Relaxed structures: Ni5Co2Sn

Hydrostatic pressure was applied to Ni5Co2Sn. The atoms and the lattice relaxed at each pressure.

Ni5Co2Sn (I4/mmm), spin-polarized, relaxed in HSE03 (doubtful):
{"group": "I4/mmm", "cell": {"a": 3.671, "c": 14.281}, "sites": [["Co", "4e", 0, 0, 0.2504], ["Ni", "2a", 0, 0, 0], ["Ni", "8g", 0, 0.5, 0.1313], ["Sn", "2b", 0, 0, 0.5]]}

Ni5Co2Sn (I4/mmm), at 2.5 GPa, spin-polarized, relaxed in PBEsol:
{"group": "I4/mmm", "cell": {"a": 3.565, "c": 14.232}, "sites": [["Co", "4e", 0, 0, 0.2489], ["Ni", "2a", 0, 0, 0], ["Ni", "8g", 0, 0.5, 0.1344], ["Sn", "2b", 0, 0, 0.5]]}

Ni5Co2Sn (I4/mmm), at 2.5 GPa, spin-polarized, relaxed in r2SCAN:
{"group": "I4/mmm", "cell": {"a": 3.573, "c": 14.403}, "sites": [["Co", "4e", 0, 0, 0.2489], ["Ni", "2a", 0, 0, 0], ["Ni", "8g", 0, 0.5, 0.1339], ["Sn", "2b", 0, 0, 0.5]]}

Ni5Co2Sn (I4/mmm), at 2.5 GPa, spin-polarized, relaxed in HSE06 (doubtful):
{"group": "I4/mmm", "cell": {"a": 3.654, "c": 14.181}, "sites": [["Co", "4e", 0, 0, 0.2504], ["Ni", "2a", 0, 0, 0], ["Ni", "8g", 0, 0.5, 0.1313], ["Sn", "2b", 0, 0, 0.5]]}

Ni5Co2Sn (I4/mmm), at 2.5 GPa, spin-polarized, relaxed in HSE03 (doubtful):
{"group": "I4/mmm", "cell": {"a": 3.651, "c": 14.221}, "sites": [["Co", "4e", 0, 0, 0.2503], ["Ni", "2a", 0, 0, 0], ["Ni", "8g", 0, 0.5, 0.1313], ["Sn", "2b", 0, 0, 0.5]]}

Ni5Co2Sn (I4/mmm), at 5 GPa, spin-polarized, relaxed in PBEsol:
{"group": "I4/mmm", "cell": {"a": 3.552, "c": 14.177}, "sites": [["Co", "4e", 0, 0, 0.249], ["Ni", "2a", 0, 0, 0], ["Ni", "8g", 0, 0.5, 0.1343], ["Sn", "2b", 0, 0, 0.5]]}

Ni5Co2Sn (I4/mmm), at 5 GPa, spin-polarized, relaxed in r2SCAN:
{"group": "I4/mmm", "cell": {"a": 3.56, "c": 14.344}, "sites": [["Co", "4e", 0, 0, 0.249], ["Ni", "2a", 0, 0, 0], ["Ni", "8g", 0, 0.5, 0.1338], ["Sn", "2b", 0, 0, 0.5]]}

Ni5Co2Sn (I4/mmm), at 5 GPa, spin-polarized, relaxed in HSE06 (doubtful):
{"group": "I4/mmm", "cell": {"a": 3.635, "c": 14.129}, "sites": [["Co", "4e", 0, 0, 0.2503], ["Ni", "2a", 0, 0, 0], ["Ni", "8g", 0, 0.5, 0.1313], ["Sn", "2b", 0, 0, 0.5]]}

Ni5Co2Sn (I4/mmm), at 5 GPa, spin-polarized, relaxed in HSE03 (doubtful):
{"group": "I4/mmm", "cell": {"a": 3.633, "c": 14.168}, "sites": [["Co", "4e", 0, 0, 0.2502], ["Ni", "2a", 0, 0, 0], ["Ni", "8g", 0, 0.5, 0.1313], ["Sn", "2b", 0, 0, 0.5]]}

Ni5Co2Sn (I4/mmm), at 10 GPa, spin-polarized, relaxed in PBEsol:
{"group": "I4/mmm", "cell": {"a": 3.527, "c": 14.077}, "sites": [["Co", "4e", 0, 0, 0.249], ["Ni", "2a", 0, 0, 0], ["Ni", "8g", 0, 0.5, 0.1341], ["Sn", "2b", 0, 0, 0.5]]}

Ni5Co2Sn (I4/mmm), at 10 GPa, spin-polarized, relaxed in r2SCAN:
{"group": "I4/mmm", "cell": {"a": 3.535, "c": 14.234}, "sites": [["Co", "4e", 0, 0, 0.249], ["Ni", "2a", 0, 0, 0], ["Ni", "8g", 0, 0.5, 0.1336], ["Sn", "2b", 0, 0, 0.5]]}

Ni5Co2Sn (I4/mmm), at 10 GPa, spin-polarized, relaxed in HSE06 (doubtful):
{"group": "I4/mmm", "cell": {"a": 3.6, "c": 14.052}, "sites": [["Co", "4e", 0, 0, 0.2501], ["Ni", "2a", 0, 0, 0], ["Ni", "8g", 0, 0.5, 0.1312], ["Sn", "2b", 0, 0, 0.5]]}

Ni5Co2Sn (I4/mmm), at 10 GPa, spin-polarized, relaxed in HSE03 (doubtful):
{"group": "I4/mmm", "cell": {"a": 3.597, "c": 14.092}, "sites": [["Co", "4e", 0, 0, 0.2501], ["Ni", "2a", 0, 0, 0], ["Ni", "8g", 0, 0.5, 0.1312], ["Sn", "2b", 0, 0, 0.5]]}
